Orthorhombic EuCo8P5 from first principles

The starting structure is Materials Project mp-583224.

VASP relaxed the atoms and the lattice in PBE+U, with PBE PAW potentials (P, Co, Eu), a 520 eV cutoff, Gaussian smearing of 0.1 eV, U = 6 eV on Eu f and 8×3×3 k-points along the computed cell's own vectors. The spins are collinear and spin–orbit coupling is left out, so no moment has an orbital part. An atom's moment is the part within a sphere round it, so the atoms' moments needn't add up to the cell's.

Computing times, on virtual CPUs of a shared server
Method | k-points | Work | Runs | Total CPU time
PBE+U (VASP) | 8×3×3 | 1 cell of 28 atoms, relaxed | 5 | 54 h
A total includes any relaxation, mostly from another method's geometry, and further runs for band edges, spin states, other properties or references, whose cells and meshes can differ.

The PBE+U formation energy is against the pure elements, each relaxed by the same method, and has no fitted corrections. In a test on known compounds, such values lay typically 0.05 eV per atom from measured enthalpies, and over 0.18 in one case of ten. It doesn't show whether the crystal is stable against other compounds.

Net spin moment of the 28-atom cell: PBE+U gives 14.13 μB
Formation energy: PBE+U gives −0.684 eV/atom
Volume: PBE+U gives 12.27 Å³ per atom

In PBE+U the state given has parallel spins, and no gap or one of under 0.1 eV. Its spins started with sizes of 2.5 μB on Co and 7 μB on Eu. The crystal was first relaxed from a start with the spin of Eu opposed to those of the 3d metals, and one other pattern of signs was then tried at that geometry. That ended with much the same moments as the first. An order that wasn't tried may lie lower. The relaxation kept the symmetry of the atoms and their starting spins. Any distortions of under 0.02 Å were then averaged out.

The crystal is orthorhombic (Pmmn). Its 28-atom cell in extended XYZ format, in Å:
28
Lattice="3.5379 0 0 0 10.4867 0 0 0 9.259" pbc="T T T"
P 0 7.25 6.118
P 0 3.977 0.623
P 0 0 5.691
P 1.769 2.007 3.141
P 1.769 1.266 8.636
P 1.769 8.48 3.141
P 0 6.509 0.623
P 0 3.236 6.118
P 1.769 5.243 3.568
P 1.769 9.221 8.636
Co 0 1.758 4.448
Co 0 5.243 5.026
Co 1.769 2.679 1.024
Co 1.769 3.485 4.811
Co 1.769 5.243 1.397
Co 1.769 1.493 6.456
Co 1.769 0 4.233
Co 0 6.736 2.803
Co 0 0 7.862
Co 0 3.751 2.803
Co 1.769 7.002 4.811
Co 1.769 8.994 6.456
Co 0 2.565 8.235
Co 1.769 7.808 1.024
Co 0 8.728 4.448
Co 0 7.922 8.235
Eu 1.769 5.243 7.613
Eu 0 0 1.646

Spin moments in μB, in the same order of atoms:
PBE+U: −0.01 −0.01 0.00 −0.01 −0.01 −0.01 −0.01 −0.01 0.00 −0.01 0.00 −0.01 0.00 0.00 0.03 0.02 −0.01 0.02 0.03 0.02 0.00 0.02 0.00 0.00 0.00 0.00 6.68 6.68